Relaxed structures: In4Te2SeS

In In4Te2SeS, every In atom was replaced by Al or Ga. Each began in the structure of In4Te2SeS, and the atoms and the lattice relaxed within its symmetry.

In4Te2SeS (Pm), relaxed in PBE+D3(BJ) (VASP):
{"group": "Pm", "cell": {"a": 7.129, "b": 4.158, "c": 8.924, "beta": 107.4}, "sites": [["In", "1a", 0.0025, 0, 0.9983], ["In", "1a", 0.1239, 0, 0.3265], ["In", "1b", 0.4836, 0.5, 0.0051], ["In", "1b", 0.6128, 0.5, 0.3325], ["S", "1b", 0.1124, 0.5, 0.8736], ["Se", "1b", 0.3347, 0.5, 0.4757], ["Te", "1a", 0.5929, 0, 0.8307], ["Te", "1a", 0.8526, 0, 0.5037]]}

In4Te2SeS (Pm), relaxed in LDA (CP2K):
{"group": "Pm", "cell": {"a": 7.041, "b": 4.105, "c": 8.863, "beta": 107.54}, "sites": [["In", "1a", 0.003, 0, 0], ["In", "1a", 0.1247, 0, 0.3257], ["In", "1b", 0.4828, 0.5, 0.0062], ["In", "1b", 0.6124, 0.5, 0.331], ["S", "1b", 0.1111, 0.5, 0.8746], ["Se", "1b", 0.3359, 0.5, 0.4743], ["Te", "1a", 0.5926, 0, 0.8331], ["Te", "1a", 0.8529, 0, 0.5013]]}

Al4Te2SeS (Pm), relaxed in PBE+D3(BJ) (VASP):
{"group": "Pm", "cell": {"a": 6.642, "b": 3.866, "c": 8.694, "beta": 106.8}, "sites": [["Al", "1a", 0.0148, 0, 0.0098], ["Al", "1a", 0.1272, 0, 0.3174], ["Al", "1b", 0.4782, 0.5, 0.014], ["Al", "1b", 0.6015, 0.5, 0.3202], ["S", "1b", 0.1168, 0.5, 0.8923], ["Se", "1b", 0.3296, 0.5, 0.4588], ["Te", "1a", 0.603, 0, 0.8539], ["Te", "1a", 0.8442, 0, 0.4799]]}

Al4Te2SeS (Pm), relaxed in LDA (CP2K):
{"group": "Pm", "cell": {"a": 6.589, "b": 3.839, "c": 8.686, "beta": 106.99}, "sites": [["Al", "1a", 0.0129, 0, 0.0109], ["Al", "1a", 0.1273, 0, 0.3175], ["Al", "1b", 0.4784, 0.5, 0.0141], ["Al", "1b", 0.6034, 0.5, 0.3196], ["S", "1b", 0.1158, 0.5, 0.894], ["Se", "1b", 0.3316, 0.5, 0.4567], ["Te", "1a", 0.6008, 0, 0.8544], ["Te", "1a", 0.8452, 0, 0.4789]]}

Ga4Te2SeS (Pm), relaxed in LDA (CP2K):
{"group": "Pm", "cell": {"a": 6.617, "b": 3.857, "c": 8.48, "beta": 107.4}, "sites": [["Ga", "1a", 0.011, 0, 0.0155], ["Ga", "1a", 0.1222, 0, 0.3135], ["Ga", "1b", 0.484, 0.5, 0.0186], ["Ga", "1b", 0.605, 0.5, 0.3155], ["S", "1b", 0.1182, 0.5, 0.8952], ["Se", "1b", 0.331, 0.5, 0.4546], ["Te", "1a", 0.6003, 0, 0.8546], ["Te", "1a", 0.8438, 0, 0.4787]]}
